Triclinic KScIn2I5Cl from first principles

This crystal was modelled from KYIn2Cl6 (R3) by replacing 83.3% of the Cl by I in an ordered pattern, then replacing Y by Sc.

The geometry is from HSE06 (our DFT code, 420 eV cutoff). Single-point runs followed with r2SCAN+SOC (our DFT code). Values from r2SCAN (our DFT code) follow a separate relaxation.

Computing times, on virtual CPUs of a shared AMD EPYC server
Method | k-points | One run
HSE06 (our DFT code) | 2×2×2 | 2 min on 1 CPU
r2SCAN (our DFT code) | 4×4×4 | 2.2 min on 2 CPUs
r2SCAN+SOC (our DFT code) | 4×4×4 | 4.6 min on 6 CPUs
TASK (VASP) | 4×4×4 | not given
One run is the wall time to compute the 10-atom cell from scratch, at fixed geometry with those k-points, plus any analysis of its bands, orbitals and charges, which differs between methods. Semilocal runs correct the energies, forces and stresses of HSE06 (our DFT code) for a coarse k-mesh, and a single run's time leaves them out.

The formation energy's elemental references include the I2 molecule. The HSE06 k-mesh is coarse, which can put its gap about 0.05 eV off.

The crystal is triclinic (P1). Its primitive cell in POSCAR format:
KScIn2I5Cl
1.0
4.1989 2.4555 7.2633
-4.1264 2.6363 7.1562
0.1907 -4.7434 7.0918
I Cl K Sc In
5 1 1 1 2
Direct
0.1717 0.3943 0.7647
0.3756 0.736 0.1915
0.7469 0.1859 0.386
0.6136 0.327 0.8566
0.845 0.6329 0.2949
0.3182 0.8185 0.6184
0.03 0.9951 0.962
0.4992 0.5287 0.5198
0.7238 0.7127 0.7046
0.1984 0.1914 0.2241

K has 1 Cl at 3.10 and 5 I at 3.45 to 3.72 Å; Sc has 1 Cl at 2.43 and 5 I at 2.89 to 2.93 Å; In has 1 Cl at 3.47 to 3.55 and 5 I at 3.38 to 3.64 Å.

Method | Band gap (eV) | Formation energy (eV/atom) | Volume per atom (Å³) | Highest TO phonon at Γ (cm⁻¹)
HSE06 | 2.95 | −1.266 | 43.48 | 288
r2SCAN | 2.22 | −1.343 | 42.30 | 284
r2SCAN+SOC | 2.11 | n/a | n/a | n/a

Local-orbital LDA in the program CP2K disagrees on the volume per atom, giving 37.48 Å³.

At 0 K, HSE06 finds no imaginary vibration at the zone centre, though the machine-learned potential PET-MAD-S 1.6 finds almost no stiffness against one strain.